Relaxed structures: Ge2Sb2Te5

A uniaxial stress strained Ge2Sb2Te5 along [010]. Positive strain is tensile. Indices refer to the conventional cell of the ordered crystal (Cm). On the tetragonal axes of the simpler crystal in which Ge and Sb aren't told apart, [010] is of the type <001>. The atoms and the rest of the lattice relaxed, so that the only stress is the imposed one.

Ge2Sb2Te5 (Cm), -2.4% uniaxial strain along [010], relaxed in PBEsol (Quantum ESPRESSO):
{"group": "Cm", "cell": {"a": 13.378, "b": 5.863, "c": 9.439, "beta": 134.7}, "sites": [["Ge", "2a", 0.0856, 0, 0.3657], ["Ge", "2a", 0.4878, 0, 0.9835], ["Sb", "2a", 0.1852, 0.5, 0.7985], ["Sb", "2a", 0.3155, 0, 0.2081], ["Te", "2a", 0.0026, 0, 0.0049], ["Te", "2a", 0.1109, 0.5, 0.407], ["Te", "2a", 0.2079, 0, 0.8017], ["Te", "2a", 0.309, 0.5, 0.2223], ["Te", "2a", 0.3956, 0, 0.6083]]}

Ge2Sb2Te5 (Cm), -1.2% uniaxial strain along [010], relaxed in PBEsol (Quantum ESPRESSO):
{"group": "Cm", "cell": {"a": 13.358, "b": 5.935, "c": 9.432, "beta": 134.69}, "sites": [["Ge", "2a", 0.0863, 0, 0.3655], ["Ge", "2a", 0.4865, 0, 0.9829], ["Sb", "2a", 0.1871, 0.5, 0.8005], ["Sb", "2a", 0.3164, 0, 0.2093], ["Te", "2a", 0.0021, 0, 0.0038], ["Te", "2a", 0.1107, 0.5, 0.4063], ["Te", "2a", 0.2059, 0, 0.8017], ["Te", "2a", 0.3089, 0.5, 0.2209], ["Te", "2a", 0.3962, 0, 0.6092]]}

Ge2Sb2Te5 (Cm), +1.2% uniaxial strain along [010], relaxed in PBEsol (Quantum ESPRESSO):
{"group": "Cm", "cell": {"a": 13.335, "b": 6.079, "c": 9.426, "beta": 134.69}, "sites": [["Ge", "2a", 0.0871, 0, 0.365], ["Ge", "2a", 0.4846, 0, 0.9821], ["Sb", "2a", 0.1892, 0.5, 0.8031], ["Sb", "2a", 0.3174, 0, 0.2107], ["Te", "2a", 0.0013, 0, 0.0022], ["Te", "2a", 0.1104, 0.5, 0.405], ["Te", "2a", 0.2037, 0, 0.802], ["Te", "2a", 0.3091, 0.5, 0.2194], ["Te", "2a", 0.3972, 0, 0.6105]]}

Ge2Sb2Te5 (Cm), +2.4% uniaxial strain along [010], relaxed in PBEsol (Quantum ESPRESSO):
{"group": "Cm", "cell": {"a": 13.324, "b": 6.152, "c": 9.417, "beta": 134.65}, "sites": [["Ge", "2a", 0.0872, 0, 0.3647], ["Ge", "2a", 0.4839, 0, 0.9819], ["Sb", "2a", 0.1897, 0.5, 0.8037], ["Sb", "2a", 0.3176, 0, 0.2111], ["Te", "2a", 0.001, 0, 0.0015], ["Te", "2a", 0.1103, 0.5, 0.4045], ["Te", "2a", 0.2032, 0, 0.8023], ["Te", "2a", 0.3094, 0.5, 0.2191], ["Te", "2a", 0.3977, 0, 0.6112]]}

Ge2Sb2Te5 (Cm), +2.4% uniaxial strain along [010], other dimensions held, relaxed in PBEsol (Quantum ESPRESSO):
{"group": "Cm", "cell": {"a": 13.344, "b": 6.152, "c": 9.428, "beta": 134.69}, "sites": [["Ge", "2a", 0.087, 0, 0.3646], ["Ge", "2a", 0.484, 0, 0.9818], ["Sb", "2a", 0.1895, 0.5, 0.8035], ["Sb", "2a", 0.3175, 0, 0.2109], ["Te", "2a", 0.0011, 0, 0.0018], ["Te", "2a", 0.11, 0.5, 0.4045], ["Te", "2a", 0.2036, 0, 0.8026], ["Te", "2a", 0.3095, 0.5, 0.219], ["Te", "2a", 0.3978, 0, 0.6113]]}
